Orthorhombic Mo2NbVSe8 from first principles

This crystal was modelled from MoVSe4 (Pmma; itself made from MoSe2 by substitution) by replacing 50% of the V by Nb in an ordered pattern.

Method
Structure relaxed by r2SCAN+D3(BJ) in a DFT program. Relaxed separately: the hybrid HSE06+D3(BJ) and rVV10.

Computing times, on virtual CPUs of a shared AMD EPYC server
Method | k-points | One run
r2SCAN+D3(BJ) | 3×10×6 | 2.5 min on 8 CPUs
rVV10 | 3×10×6 | 2.5 min on 2 CPUs
r2SCAN | 3×10×6 | 2.9 min on 2 CPUs
HSE06+D3(BJ) | 3×10×6 | 6.8 min on 16 CPUs
PBEsol+DMFT (w2dynamics) | 10×6×4 | not given
One run is the wall time to compute the 12-atom cell from scratch, at fixed geometry with those k-points, plus any analysis of its bands, orbitals and charges, which differs between methods. DMFT's k-points and times are for primitive cells, which can have fewer atoms, and one run covers its bands and all the iterations of its loop.

r2SCAN+D3(BJ) tends to overstate a metal's moments. HSE06+D3(BJ): In tests on layered crystals, this functional made a layer's own lattice about 1% too small, and put the layers about 3% too close. HSE06+D3(BJ) tends to make a metal's bands too wide and its moments too large, so a GGA is often nearer to measurement. Bulk Mo2NbVSe8 was computed with parallel spins. At its relaxed geometry under rVV10, one antiparallel start ends within 15 meV per magnetic atom, so the true order is left open. That test may not hold for r2SCAN+D3(BJ), which finds much larger moments.

Structure
The crystal is orthorhombic (Pmm2). Its primitive cell in fractional coordinates:
a, b, c = 12.79, 3.345, 5.825 Å; α, β, γ = 90°, 90°, 90°
Nb 0.75 0.5 0.1733
V 0.25 0.5 0.8328
Se 0.8827 0 0.3364
Se 0.3761 0.5 0.1639
Se 0.6173 0 0.3364
Se 0.1239 0.5 0.1639
Se 0.8778 0.5 0.8286
Se 0.3741 0 0.672
Se 0.6222 0.5 0.8286
Se 0.1259 0 0.672
Mo 0.25 0 0.3327
Mo 0.75 0 0.6594

Properties
Property | Method and value
Formation energy (eV/atom) | r2SCAN+D3(BJ) gives −0.803, HSE06+D3(BJ) gives −0.801, rVV10 gives −0.636
Spin moment per atom (μB) | r2SCAN+D3(BJ) gives 0.12, HSE06+D3(BJ) gives 0.14, rVV10 gives 0.05
Volume per atom (Å³) | r2SCAN+D3(BJ) gives 20.77, HSE06+D3(BJ) gives 19.18, rVV10 gives 21.55
Bulk modulus (GPa) | r2SCAN+D3(BJ) gives 48, rVV10 gives 47

It has no band gap in r2SCAN+D3(BJ). It has none in HSE06+D3(BJ) either. Dynamical mean-field theory (PBEsol+DMFT in w2dynamics; U = 3.2 eV and J = 0.53 eV on Mo d; U = 3 eV and J = 0.48 eV on Nb d; U = 4.9 eV and J = 0.64 eV on V d; a static U of 3 eV on Se p) describes the paramagnet at 600 K. Such results depend on U and J, and some true Mott insulators stay metals. The paramagnet is a Fermi liquid. It has a mass enhancement of 1.2 and no large unscreened d moment.

Stability
At 0 K, rVV10 finds no imaginary vibration at the zone centre.